Relaxed structures from a DFT study of interstitial Ti in Si3N4 (P31c)

They can include metastable forms and reference structures, such as a clean host or a free molecule. Learned potentials proposed many of the starting structures, and made any amorphous part.

A periodic cell (N96Si72Ti, charge +3, atomic moments summing to 0.9 μB), relaxed in r2SCAN:
169
Lattice="0 13.4278 0 11.6288 6.7139 0 -3.8763 6.7139 -11.2395" pbc="T T T"
Si -2.276 10.52 -11.225
Si 6.374 16.844 -11.23
Si 7.526 19.627 -11.228
N -2.674 8.857 -11.019
N 1.241 11.308 -11.028
N -2.459 13.39 -11.019
N 5.298 13.4 -11.023
N 1.208 15.566 -11.029
N -2.624 18.024 -11.029
N 5.14 18.029 -11.019
N 1.421 20.114 -11.028
N 5.081 22.28 -11.022
N 2.712 9.33 -9.712
N -1.732 11.115 -9.705
N 2.848 13.122 -9.713
N -1.16 16.039 -9.715
N 6.622 16.083 -9.704
N 2.197 17.826 -9.716
N -1.03 19.838 -9.714
N 6.746 19.793 -9.702
N 6.068 24.536 -9.712
Si 1.321 12.305 -9.599
Si 6.123 12.839 -9.596
Si -1.627 12.853 -9.585
N 0.001 13.425 -9.602
N 7.753 13.425 -9.6
Si 0.317 15.13 -9.602
Si 8.071 15.12 -9.584
Si -2.557 19.014 -9.602
Si 5.188 19.018 -9.584
Si 2.245 19.56 -9.601
N 3.878 20.14 -9.6
Si 4.185 21.845 -9.596
N -0.006 8.955 -8.746
N 3.886 15.665 -8.748
N 7.753 22.37 -8.746
Si -0.222 7.268 -8.439
Si 1.569 9.607 -8.437
Si -1.355 9.983 -8.421
Si 3.662 13.975 -8.439
Si -2.306 16.312 -8.439
Si 5.452 16.321 -8.422
Si 2.534 16.697 -8.441
Si 7.537 20.687 -8.42
Si 6.4 23.407 -8.438
N -2.63 8.823 -8.207
N 1.2 11.291 -8.219
N -2.45 13.448 -8.207
N 5.305 13.453 -8.218
N 1.248 15.546 -8.213
N -2.66 18.001 -8.212
N 5.085 18.005 -8.208
N 1.418 20.158 -8.212
N 5.126 22.246 -8.217
N -1.03 7.02 -6.888
N 2.186 9.031 -6.906
N -1.163 10.812 -6.9
N 6.592 10.802 -6.906
N 2.855 13.73 -6.906
N -1.687 15.736 -6.888
N 6.073 15.741 -6.9
N 2.724 17.522 -6.891
N 6.724 20.439 -6.899
Si 2.257 7.305 -6.808
Si 0.314 11.723 -6.792
Si 8.052 11.726 -6.808
N 0.003 13.426 -6.782
N 7.752 13.425 -6.781
Si -1.624 13.998 -6.788
Si 6.122 14.007 -6.792
Si 1.326 14.533 -6.808
Si 9.062 14.549 -6.788
Si 4.197 18.446 -6.79
N 3.878 20.142 -6.782
Si 5.197 21.262 -6.791
N 3.878 11.187 -5.921
N 0.005 17.902 -5.946
N 7.755 17.902 -5.929
Si -0.196 6.163 -5.659
Si -1.36 16.887 -5.66
Si 1.566 17.229 -5.662
Si 2.524 10.155 -5.631
Si 5.451 10.532 -5.631
Si 3.66 12.876 -5.631
Si 6.403 16.868 -5.625
Si 9.326 17.249 -5.624
Si 7.534 19.59 -5.623
N 1.426 6.704 -5.408
N 5.088 8.844 -5.403
N 1.243 11.312 -5.404
N 8.99 11.308 -5.409
N 5.303 13.407 -5.403
N 1.223 15.554 -5.408
N 8.981 15.553 -5.395
N 5.108 18.015 -5.396
N 9.175 20.138 -5.395
N 2.709 9.317 -4.098
N 6.085 11.111 -4.099
N 2.842 13.133 -4.098
N 6.603 16.043 -4.091
N 9.942 17.834 -4.092
N 6.72 19.83 -4.09
N -1.061 2.778 -4.011
N 2.024 4.401 -4.02
N -0.939 6.245 -4.012
Si 2.248 6.171 -3.998
N 3.867 6.705 -3.968
Si 4.19 8.417 -3.988
Si 1.319 12.305 -3.989
Si 9.038 12.284 -3.997
Si 6.125 12.843 -3.989
N -0.001 13.443 -3.969
N 7.768 13.421 -3.969
Si 0.35 15.112 -3.997
Si 8.073 15.133 -3.982
Si 5.197 19.012 -3.983
Si 9.993 19.562 -3.982
N 7.734 8.948 -3.151
N 0.01 8.973 -3.154
N 3.9 15.636 -3.152
Si -0.249 7.342 -2.791
Si 7.517 7.251 -2.813
Si 9.277 9.545 -2.791
Si 1.587 9.632 -2.823
Si 6.374 9.984 -2.822
Si 3.676 13.941 -2.821
Si 5.473 16.306 -2.814
Si 2.615 16.672 -2.805
Si 10.276 16.722 -2.813
Ti 0.048 4.485 -2.728
N 1.34 6.613 -2.557
N 5.11 8.825 -2.596
N 1.212 11.305 -2.596
N 9.111 11.282 -2.558
N 5.312 13.431 -2.594
N 9.027 15.522 -2.606
N 1.189 15.666 -2.557
N 5.048 17.987 -2.608
N 9.179 20.194 -2.605
N 2.703 4.108 -1.293
N 6.718 7.015 -1.284
N 2.168 9.01 -1.297
N 9.94 9.014 -1.274
N 6.623 10.799 -1.297
N 10.593 13.742 -1.273
N 2.845 13.755 -1.296
N 6.071 15.733 -1.283
N 10.471 17.527 -1.282
Si 4.205 5.025 -1.167
N 3.864 6.714 -1.177
Si 2.241 7.286 -1.15
Si 9.998 7.268 -1.161
Si 5.19 7.838 -1.168
Si 0.318 11.726 -1.167
Si 8.08 11.727 -1.152
N 0.006 13.434 -1.174
N 7.761 13.418 -1.174
Si 6.124 13.998 -1.167
Si 1.314 14.552 -1.151
Si 9.05 14.563 -1.16
N 0.001 4.476 -0.514
N 3.879 11.187 -0.336
N 7.75 17.902 -0.324
Si 7.528 6.159 -0.002
Si 2.529 10.147 -0.008
Si 5.455 10.541 -0.009
Si 3.651 12.875 -0.007
Si 6.405 16.863 -0.002
Si 9.323 17.256 -0.001

A periodic cell (N96Si72Ti, charge -3, atomic moments summing to 0.8 μB), relaxed in r2SCAN:
169
Lattice="0 13.4278 0 11.6288 6.7139 0 -3.8763 6.7139 -11.2395" pbc="T T T"
Si -1.511 16.824 -11.187
Si 1.55 17.213 -11.236
Si 2.509 23.521 -11.237
N 5.33 13.288 -11.057
N 4.772 22.191 -11.078
N -2.652 8.92 -11.032
N 1.168 11.248 -10.992
N -2.465 13.432 -11.023
N 1.254 15.512 -11.005
N 5.106 18.048 -11.026
N 1.323 20.019 -11.042
Ti 5.526 24.114 -10.989
Si 7.675 23.017 -10.454
N 2.645 9.3 -9.68
N -1.708 11.14 -9.709
N 2.834 13.114 -9.725
N 6.607 16.137 -9.706
N 2.181 17.781 -9.703
N -1.095 19.844 -9.664
N 6.704 19.854 -9.692
N 7.282 24.732 -9.733
Si 1.308 12.278 -9.616
Si 6.231 12.765 -9.61
Si -1.637 12.871 -9.593
N -0.001 13.416 -9.589
N 7.755 13.604 -9.582
Si 0.345 15.112 -9.593
Si 8.084 15.232 -9.595
N -1.103 16.032 -9.641
Si -2.732 18.997 -9.607
Si 5.15 19.031 -9.593
Si 2.174 19.522 -9.622
N 3.799 20.087 -9.565
Si 4.125 21.807 -9.592
N -0.029 8.95 -8.719
N 3.902 15.641 -8.749
N 7.787 22.389 -8.686
Si 6.134 23.555 -8.601
Si 3.687 13.938 -8.465
Si -0.254 7.245 -8.444
Si 1.538 9.591 -8.422
Si -1.352 10.01 -8.428
Si 5.46 16.323 -8.432
Si -2.226 16.356 -8.358
Si 2.543 16.671 -8.438
Si 7.514 20.691 -8.392
N -2.645 8.896 -8.182
N 1.199 11.285 -8.214
N -2.462 13.437 -8.192
N 5.33 13.413 -8.245
N 1.278 15.512 -8.204
N 5.078 18.002 -8.203
N 1.39 20.138 -8.209
N 5.099 22.126 -8.197
N -2.458 18.035 -8.1
N 6.573 10.804 -6.951
N -1.024 7.048 -6.876
N 2.173 9.01 -6.897
N -1.16 10.829 -6.896
N 2.873 13.715 -6.923
N 6.074 15.727 -6.904
N 2.717 17.491 -6.899
N 6.735 20.423 -6.863
Si 2.231 7.273 -6.802
Si 0.32 11.726 -6.8
Si 8.078 11.687 -6.813
N 0.013 13.423 -6.783
N 7.772 13.406 -6.795
Si -1.621 13.99 -6.774
Si 6.145 13.979 -6.825
Si 1.342 14.534 -6.789
Si 9.066 14.552 -6.8
N -1.664 15.717 -6.84
Si 4.179 18.42 -6.779
Si 5.187 21.222 -6.775
N 3.856 20.106 -6.74
N 3.894 11.171 -5.939
N -0.007 17.905 -5.908
N 7.752 17.887 -5.927
Si 5.476 10.516 -5.651
Si 3.685 12.866 -5.652
Si -0.233 6.174 -5.615
Si 2.541 10.138 -5.64
Si 6.404 16.846 -5.615
Si -1.358 16.87 -5.591
Si 1.565 17.245 -5.627
Si 9.329 17.241 -5.623
Si 7.545 19.568 -5.601
N 1.413 6.692 -5.401
N 5.102 8.828 -5.4
N 1.27 11.31 -5.44
N 8.972 11.288 -5.375
N 5.322 13.393 -5.431
N 1.211 15.556 -5.406
N 8.952 15.559 -5.409
N 5.123 18.008 -5.398
N 9.186 20.098 -5.394
N -1.153 2.616 -4.064
N -1.036 6.406 -4.079
N 2.727 9.306 -4.12
N 6.074 11.099 -4.102
N 2.863 13.164 -4.149
N 6.595 16.036 -4.08
N 2.197 17.835 -4.11
N 9.953 17.812 -4.107
N 6.73 19.814 -4.077
Si 2.239 6.137 -3.982
N 3.878 6.7 -3.965
Si 4.197 8.402 -3.984
Si 1.36 12.316 -4.038
Si 9.06 12.299 -3.971
Si 6.124 12.84 -3.993
N 0.02 13.419 -3.994
N 7.753 13.428 -3.985
Si 0.32 15.126 -3.975
Si 8.081 15.131 -3.971
Si 5.193 19 -3.969
Si 10.019 19.538 -3.971
N 3.871 15.678 -3.174
N 7.752 8.943 -3.145
N 0.028 8.954 -3.139
Si -0.238 7.281 -2.8
Si 7.54 7.259 -2.809
Si 1.607 9.612 -2.828
Si 9.316 9.595 -2.799
Si 6.398 9.973 -2.816
Si 3.65 13.991 -2.835
Si 5.441 16.297 -2.801
Si 2.535 16.717 -2.833
Si 10.319 16.725 -2.784
N 1.345 11.316 -2.677
N 1.406 6.712 -2.592
N 5.126 8.809 -2.6
N 8.955 11.282 -2.587
N 5.273 13.43 -2.629
N 9.025 15.547 -2.607
N 1.248 15.585 -2.608
N 5.082 17.991 -2.587
N 9.19 20.182 -2.613
N 10.634 17.663 -1.409
N 2.702 4.121 -1.306
N 6.745 7.039 -1.28
N 2.246 9.007 -1.331
N 9.906 9.03 -1.252
N 6.59 10.762 -1.276
Si 0.426 11.846 -1.301
N 10.557 13.748 -1.279
N 2.856 13.781 -1.314
N 5.974 15.686 -1.271
Si 4.194 4.997 -1.155
N 3.882 6.699 -1.165
Si 2.253 7.292 -1.188
Si 10.01 7.28 -1.171
Si 5.203 7.824 -1.166
Si 8.035 11.715 -1.175
N 7.686 13.385 -1.22
N 0.026 13.523 -1.221
Si 1.345 14.611 -1.171
Si 8.983 14.557 -1.165
Si 6.043 13.946 -1.148
N 7.587 17.904 -0.411
N -0.013 4.518 -0.331
N 3.861 11.07 -0.298
Si 1.567 3.876 -0.018
Si 7.521 6.104 -0.017
Si 10.267 10.19 -0.008
N 1.574 11.71 -0.008
Si 3.437 12.726 0
Si 11.378 12.916 0

A periodic cell (N96Si72Ti, charge +3, atomic moments summing to 0.9 μB), relaxed in r2SCAN:
169
Lattice="0 13.4278 0 11.6288 6.7139 0 -3.8763 6.7139 -11.2395" pbc="T T T"
N -2.653 8.842 -11.027
N 1.233 11.303 -11.015
N -2.45 13.42 -11.026
N 5.3 13.426 -11.013
N 1.213 15.561 -11.023
N -2.633 18.028 -11.023
N 5.114 18.023 -11.027
N 1.427 20.123 -11.022
N 5.105 22.269 -11.014
N 2.729 9.331 -9.71
N 2.845 13.117 -9.708
N -1.166 16.033 -9.716
N 2.21 17.826 -9.718
N -1.034 19.848 -9.717
N 6.067 24.549 -9.711
N -1.846 11.116 -9.64
Si 1.322 12.3 -9.602
Si 6.117 12.85 -9.6
Si -1.625 12.888 -9.62
N -0.008 13.422 -9.587
N 7.752 13.445 -9.588
Si 0.315 15.134 -9.607
Si 8.101 15.115 -9.616
N 6.692 16.206 -9.631
Si -2.557 19.021 -9.608
Si 5.163 18.998 -9.613
Si 2.25 19.558 -9.608
N 6.814 19.673 -9.63
N 3.893 20.137 -9.588
Si 4.198 21.848 -9.601
N 0.027 8.921 -8.771
N 3.86 15.663 -8.769
N 7.763 22.401 -8.772
Si -0.198 7.226 -8.439
Si 1.6 9.594 -8.432
Si -1.256 9.957 -8.427
Si 3.642 13.967 -8.432
Si -2.289 16.348 -8.443
Si 5.403 16.266 -8.41
Si 2.501 16.699 -8.441
Si 7.501 20.769 -8.409
Si 6.401 23.437 -8.432
Ti 7.837 17.918 -8.346
N -2.685 8.956 -8.177
N 1.17 11.273 -8.228
N -2.539 13.319 -8.176
N 5.303 13.48 -8.223
N 1.235 15.541 -8.215
N -2.664 18.02 -8.215
N 5.222 17.998 -8.177
N 1.437 20.145 -8.212
N 5.153 22.236 -8.225
N -1.031 7.042 -6.915
N 2.195 9.021 -6.902
N -1.181 10.828 -6.917
N 6.595 10.815 -6.902
N 2.842 13.731 -6.903
N -1.709 15.724 -6.916
N 6.064 15.731 -6.894
N 2.745 17.515 -6.914
N 6.717 20.459 -6.89
Si 2.248 7.285 -6.785
Si 0.327 11.741 -6.788
Si 8.071 11.728 -6.785
N -0.013 13.43 -6.796
N 7.759 13.437 -6.793
Si -1.636 14 -6.768
Si 6.122 13.985 -6.78
Si 1.315 14.554 -6.787
Si 9.067 14.555 -6.77
Si 4.202 18.442 -6.771
N 3.884 20.134 -6.793
Si 5.174 21.279 -6.778
N 7.755 17.906 -6.129
N 0.001 17.902 -5.954
N 3.873 11.19 -5.943
Si -0.225 6.162 -5.625
Si 2.528 10.151 -5.621
Si 5.447 10.544 -5.62
Si 3.652 12.875 -5.621
Si 6.375 16.847 -5.611
Si -1.348 16.862 -5.627
Si 9.352 17.236 -5.603
Si 1.578 17.256 -5.628
Si 7.526 19.628 -5.606
N 1.42 6.688 -5.408
N 5.081 8.855 -5.402
N 1.238 11.308 -5.409
N 9.005 11.312 -5.409
N 5.298 13.402 -5.403
N 1.207 15.568 -5.409
N 8.957 15.573 -5.398
N 5.14 18.032 -5.399
N 9.17 20.106 -5.397
N -1.161 2.612 -4.094
N -1.031 6.412 -4.094
N 2.712 9.332 -4.092
N 6.067 11.111 -4.091
N 2.847 13.124 -4.093
N 6.622 16.085 -4.085
N 2.196 17.828 -4.095
N 9.899 17.831 -4.085
N 6.745 19.796 -4.081
Si 2.245 6.134 -3.981
N 3.878 6.715 -3.979
Si 4.184 8.419 -3.975
Si 1.32 12.306 -3.979
Si 9.072 12.301 -3.981
Si 6.123 12.841 -3.976
N 0.001 13.427 -3.982
N 7.753 13.427 -3.98
Si 0.317 15.132 -3.981
Si 8.071 15.122 -3.964
Si 5.188 19.02 -3.964
Si 10.002 19.569 -3.964
N 7.753 8.944 -3.125
N -0.005 8.955 -3.125
N 3.887 15.667 -3.128
Si -0.222 7.268 -2.818
Si 7.537 7.261 -2.799
Si 1.569 9.609 -2.817
Si 9.323 9.599 -2.818
Si 6.4 9.981 -2.817
Si 3.662 13.977 -2.819
Si 5.452 16.323 -2.802
Si 2.535 16.698 -2.821
Si 10.275 16.698 -2.8
N 1.418 6.731 -2.592
N 5.126 8.82 -2.597
N 1.199 11.293 -2.599
N 8.969 11.288 -2.592
N 5.305 13.455 -2.597
N 1.248 15.548 -2.593
N 8.999 15.539 -2.587
N 5.085 18.007 -2.588
N 9.179 20.164 -2.586
N 2.725 4.095 -1.272
N 6.724 7.013 -1.278
N 2.187 9.033 -1.285
N 9.943 9.024 -1.267
N 6.593 10.804 -1.286
N 2.856 13.732 -1.286
N 10.6 13.735 -1.267
N 6.073 15.743 -1.279
N 10.466 17.528 -1.28
Si 4.198 5.02 -1.169
N 3.878 6.715 -1.161
Si 2.257 7.307 -1.188
Si 10.004 7.286 -1.167
Si 5.197 7.837 -1.17
Si 0.314 11.724 -1.172
Si 8.053 11.727 -1.187
N 0.003 13.427 -1.162
N 7.753 13.427 -1.161
Si 6.122 14.009 -1.171
Si 1.327 14.535 -1.188
Si 9.062 14.55 -1.168
N 0.006 4.476 -0.325
N 3.879 11.189 -0.3
N 7.756 17.904 -0.308
Si 1.567 3.803 -0.043
Si 7.535 6.164 -0.003
Si 2.525 10.157 -0.01
Si 10.27 10.175 -0.038
Si 5.452 10.534 -0.01
Si 3.661 12.878 -0.01
Si 11.432 12.878 -0.038
Si 6.404 16.869 -0.005
Si 9.327 17.25 -0.003

A periodic cell (N48Si36Ti, charge +3, net moment 1 μB), relaxed in HSE06:
85
Lattice="3.8763 -6.7139 5.6197 -7.7525 0 5.6197 -3.8763 -6.7139 -5.6197" pbc="T T T"
N -3.865 -6.722 -3.973
N -2.516 -8.868 -2.561
N -6.323 -6.705 -2.59
N -2.602 -4.626 -2.603
N -1.687 -11.127 -1.278
N -5.003 -9.343 -1.283
N -8.793 -6.382 -1.281
N -1.041 -6.405 -1.278
N -5.551 -4.405 -1.286
N -1.171 -2.607 -1.286
Si -3.538 -8.414 -1.161
N -3.869 -6.727 -1.17
Si -5.495 -6.135 -1.18
Si -2.577 -5.582 -1.157
Si -1.375 -10.011 0
Si -6.187 -9.616 -0.047
Si -7.962 -7.269 -0.045
Si -0.231 -7.233 0.002
Si -5.227 -3.28 0.001
Si -2.309 -2.885 0.001
N -2.623 -8.837 0.223
N -6.335 -6.734 0.206
N -2.675 -4.575 0.221
N -1.126 -10.773 1.53
N -1.015 -7.069 1.533
N -5.055 -4.118 1.531
N -1.664 -2.318 1.529
N -5.744 -9.025 1.599
Si -10.345 -7.864 1.621
Si -2.565 -7.847 1.649
Si -5.513 -7.257 1.621
N -8.693 -7.192 1.606
N -3.888 -6.724 1.648
Si -3.573 -5.01 1.638
Si -1.632 -0.589 1.639
Si 0.32 -11.728 1.65
N -3.852 -11.216 2.47
N -7.755 -4.451 2.468
N -0.024 -4.489 2.471
Si -4.082 -12.904 2.801
Si -2.284 -10.544 2.813
Si -5.139 -10.177 2.812
Si -0.234 -6.182 2.815
Si -8.012 -6.085 2.824
Si 1.522 -3.893 2.825
Si -6.18 -3.802 2.8
Si -9.116 -3.424 2.814
Si -1.374 -3.45 2.799
Ti -7.723 -8.947 2.885
N -2.716 -8.871 3.014
N 1.426 -6.654 3.017
N -2.642 -4.605 3.027
N -6.552 -2.128 3.024
N -6.566 -11.183 3.061
N -6.423 -6.814 3.06
N -5.053 -9.318 4.324
N -1.041 -6.426 4.334
N -5.59 -4.426 4.338
N -3.895 -6.717 4.448
Si -2.565 -5.607 4.437
Si -7.453 -1.696 4.438
Si -6.454 -12.292 4.46
Si -3.557 -8.408 4.457
Si -5.521 -6.158 4.46
Si 2.241 -6.155 4.463
N -7.754 -8.951 5.094
N -0.006 -8.954 5.328
N -3.876 -2.24 5.264
Si -6.156 -9.619 5.624
Si -0.231 -7.27 5.621
Si -5.233 -3.262 5.572
N -6.542 -11.287 5.846
N -2.637 -8.832 5.836
N -6.342 -6.74 5.845
N 1.417 -6.743 5.842
N -2.664 -4.58 5.824
N -6.51 -2.12 5.823
N -5.615 -9.019 7.148
N -1.046 -7.003 7.15
Si -3.527 -5.025 7.241
N -4.936 -3.929 7.224
Si -2.562 -7.835 7.255
Si -5.515 -7.288 7.27
N -3.883 -6.698 7.265
N -3.876 -6.705 10.07

A periodic cell (N48Si36Ti, charge +2, net moment 2 μB), relaxed in HSE06:
85
Lattice="3.8763 -6.7139 5.6197 -7.7525 0 5.6197 -3.8763 -6.7139 -5.6197" pbc="T T T"
N -3.877 -6.713 -3.975
N -2.578 -8.869 -2.578
N -6.328 -6.708 -2.588
N -2.61 -4.616 -2.601
N -1.707 -11.13 -1.272
N -5.02 -9.338 -1.28
N -8.789 -6.395 -1.28
N -1.034 -6.391 -1.271
N -5.55 -4.404 -1.284
N -1.169 -2.606 -1.284
Si -3.547 -8.415 -1.166
N -3.869 -6.723 -1.169
Si -5.497 -6.135 -1.18
Si -2.571 -5.581 -1.16
Si -1.36 -9.997 -0.009
Si -6.169 -9.621 -0.017
Si -0.226 -7.257 -0.008
Si -7.972 -7.249 -0.016
Si -5.222 -3.281 0.001
Si -2.305 -2.883 0.002
N -2.626 -8.833 0.218
N -6.332 -6.733 0.209
N -2.677 -4.571 0.221
N -1.135 -10.778 1.525
N -1.015 -7.062 1.526
N -5.047 -4.112 1.532
N -1.673 -2.317 1.534
Si 0.316 -11.722 1.644
N -5.656 -9.025 1.583
Si -10.349 -7.85 1.627
Si -2.559 -7.845 1.644
Si -5.503 -7.26 1.627
N -8.744 -7.1 1.584
N -3.879 -6.72 1.645
Si -3.568 -5.011 1.64
Si -1.635 -0.586 1.64
N -3.848 -11.21 2.48
N -0.033 -4.495 2.481
N -7.754 -4.443 2.48
Ti -7.756 -8.954 2.693
Si -4.085 -12.894 2.805
Si -2.282 -10.541 2.81
Si -5.149 -10.173 2.824
Si -0.237 -6.186 2.81
Si -8.003 -6.088 2.825
Si 1.516 -3.887 2.825
Si -6.177 -3.806 2.804
Si -9.117 -3.422 2.811
Si -1.373 -3.449 2.806
N -6.542 -11.226 3.042
N -2.695 -8.865 3.018
N -6.394 -6.766 3.043
N 1.421 -6.667 3.019
N -2.647 -4.599 3.032
N -6.538 -2.128 3.032
N -5.019 -9.343 4.347
N -1.04 -6.425 4.335
N -5.577 -4.416 4.339
Si -2.565 -5.605 4.441
Si -7.45 -1.694 4.441
Si -6.449 -12.293 4.453
Si -3.549 -8.415 4.46
N -3.889 -6.72 4.45
Si -5.515 -6.153 4.454
Si 2.238 -6.153 4.461
N -7.754 -8.955 5.13
N -0.002 -8.955 5.323
N -3.879 -2.241 5.378
Si -6.172 -9.607 5.612
Si -0.233 -7.272 5.621
Si -5.248 -3.281 5.604
N -6.548 -11.286 5.837
N -2.623 -8.83 5.84
N -6.338 -6.742 5.837
N 1.414 -6.748 5.841
N -2.667 -4.584 5.83
N -6.514 -2.118 5.829
N -5.608 -9.023 7.146
N -1.039 -7.007 7.154
Si -3.538 -5.039 7.247
N -4.989 -4.022 7.204
Si -2.556 -7.84 7.26
Si -5.517 -7.294 7.264
N -3.881 -6.717 7.265
N -3.876 -6.705 10.07

A periodic cell (N48Si36Ti, charge +1, net moment 3 μB), relaxed in HSE06:
85
Lattice="3.8763 -6.7139 5.6197 -7.7525 0 5.6197 -3.8763 -6.7139 -5.6197" pbc="T T T"
N -3.874 -6.719 -3.976
N -2.624 -8.855 -2.58
N -6.329 -6.693 -2.593
N -2.619 -4.611 -2.598
N -1.706 -11.129 -1.266
N -5.027 -9.34 -1.279
N -8.786 -6.399 -1.28
N -1.034 -6.392 -1.266
N -5.559 -4.401 -1.279
N -1.168 -2.615 -1.279
Si -3.561 -8.416 -1.165
N -3.873 -6.718 -1.165
Si -5.501 -6.133 -1.176
Si -2.57 -5.583 -1.161
Si -1.361 -9.997 0.004
Si -6.19 -9.608 -0.022
Si -7.972 -7.272 -0.021
Si -0.227 -7.257 0.005
Si -5.223 -3.279 0.003
Si -2.307 -2.886 0.003
N -2.628 -8.829 0.219
N -6.335 -6.737 0.204
N -2.681 -4.572 0.221
N -1.151 -10.799 1.532
N -1.026 -7.038 1.534
N -5.044 -4.106 1.533
N -1.68 -2.317 1.534
Si 0.312 -11.729 1.646
N -5.628 -9.028 1.555
Si -10.331 -7.853 1.624
Si -2.562 -7.84 1.646
Si -5.513 -7.274 1.625
N -8.753 -7.077 1.557
N -3.882 -6.719 1.645
Si -3.568 -5.014 1.644
Si -1.632 -0.585 1.643
N -3.865 -11.2 2.49
N -7.755 -4.462 2.49
N -0.015 -4.487 2.49
Ti -7.749 -8.955 2.678
Si -4.094 -12.884 2.808
Si -2.296 -10.544 2.813
Si -5.188 -10.164 2.821
Si -0.231 -6.174 2.814
Si -7.991 -6.126 2.821
Si 1.543 -3.858 2.82
Si -6.181 -3.819 2.807
Si -9.109 -3.433 2.814
Si -1.358 -3.445 2.808
N -6.529 -11.273 3.04
N -2.686 -8.861 3.022
N -6.36 -6.733 3.041
N 1.42 -6.678 3.023
N -2.632 -4.605 3.026
N -6.551 -2.137 3.026
N -1.035 -6.419 4.341
N -5.576 -4.409 4.34
N -5.019 -9.342 4.354
Si -2.563 -5.602 4.444
Si -7.45 -1.699 4.443
Si -6.442 -12.304 4.457
Si -3.551 -8.415 4.459
N -3.884 -6.719 4.454
Si 2.237 -6.15 4.46
Si -5.51 -6.141 4.457
N -7.755 -8.955 5.229
N -3.878 -2.241 5.245
N -0.002 -8.954 5.32
Si -6.171 -9.608 5.624
Si -0.23 -7.271 5.622
Si -5.227 -3.268 5.6
N -6.551 -11.289 5.84
N -2.62 -8.826 5.84
N 1.417 -6.752 5.841
N -6.335 -6.743 5.839
N -2.669 -4.579 5.825
N -6.51 -2.118 5.823
N -5.583 -9.026 7.153
N -1.034 -7.012 7.154
Si -3.546 -5.024 7.246
N -5.005 -4.043 7.176
Si -2.558 -7.837 7.262
Si -5.51 -7.294 7.266
N -3.878 -6.713 7.265
N -3.879 -6.71 10.074

A periodic cell (N48Si36Ti), relaxed in HSE06:
85
Lattice="3.8763 -6.7139 5.6197 -7.7525 0 5.6197 -3.8763 -6.7139 -5.6197" pbc="T T T"
N -3.866 -6.735 -3.976
N -2.613 -8.862 -2.572
N -6.32 -6.697 -2.598
N -2.628 -4.607 -2.598
N -1.72 -11.14 -1.253
N -5.045 -9.336 -1.27
N -8.778 -6.417 -1.272
N -1.036 -6.374 -1.25
N -5.541 -4.388 -1.288
N -1.188 -2.606 -1.29
Si -3.564 -8.422 -1.163
N -3.867 -6.72 -1.172
Si -5.487 -6.122 -1.19
Si -2.571 -5.58 -1.162
Si -1.353 -9.995 -0.007
Si -6.174 -9.649 0.04
Si -0.227 -7.265 -0.007
Si -7.944 -7.237 0.039
Si -5.222 -3.275 0.006
Si -2.31 -2.886 0.006
N -2.624 -8.83 0.218
N -6.312 -6.697 0.192
N -2.692 -4.57 0.22
N -1.146 -10.798 1.527
N -5.513 -9.041 1.545
N -8.799 -6.967 1.544
N -1.027 -7.044 1.527
N -5.05 -4.096 1.538
N -1.686 -2.328 1.539
Si 0.315 -11.746 1.64
Si -10.288 -7.88 1.622
Si -2.578 -7.835 1.641
Si -5.554 -7.296 1.623
N -3.899 -6.717 1.643
Si -3.582 -5.021 1.642
Si -1.618 -0.593 1.641
Ti -7.758 -8.957 2.333
N -3.861 -11.204 2.515
N -7.755 -4.456 2.516
N -0.021 -4.49 2.516
Si -4.086 -12.888 2.82
Si -2.292 -10.537 2.807
Si -5.19 -10.157 2.835
Si -0.228 -6.181 2.808
Si -7.997 -6.13 2.836
Si 1.55 -3.86 2.834
Si -6.183 -3.811 2.821
Si -1.365 -3.451 2.822
Si -9.118 -3.433 2.807
N -6.528 -11.262 3.048
N -2.677 -8.856 3.023
N -6.37 -6.736 3.046
N 1.421 -6.686 3.022
N -2.641 -4.61 3.021
N -6.554 -2.127 3.02
N -1.031 -6.442 4.331
N -5.565 -4.395 4.349
N -5.003 -9.351 4.369
N -3.887 -6.723 4.447
Si -2.559 -5.621 4.427
Si -7.467 -1.692 4.428
Si -6.434 -12.306 4.456
Si -3.55 -8.416 4.457
Si 2.237 -6.152 4.458
Si -5.512 -6.134 4.455
N -7.755 -8.955 5.207
N -0.002 -8.955 5.323
N -3.879 -2.24 5.463
Si -6.178 -9.604 5.614
Si -0.226 -7.274 5.626
Si -5.272 -3.261 5.66
N -6.552 -11.288 5.837
N -2.614 -8.816 5.838
N 1.422 -6.762 5.84
N -6.336 -6.744 5.836
N -2.643 -4.62 5.81
N -6.557 -2.119 5.809
N -5.588 -9.02 7.149
N -1.023 -7.014 7.159
Si -3.542 -4.972 7.241
N -5.078 -4.141 7.162
Si -2.559 -7.821 7.26
Si -5.497 -7.281 7.259
N -3.868 -6.696 7.262
N -3.881 -6.704 10.067
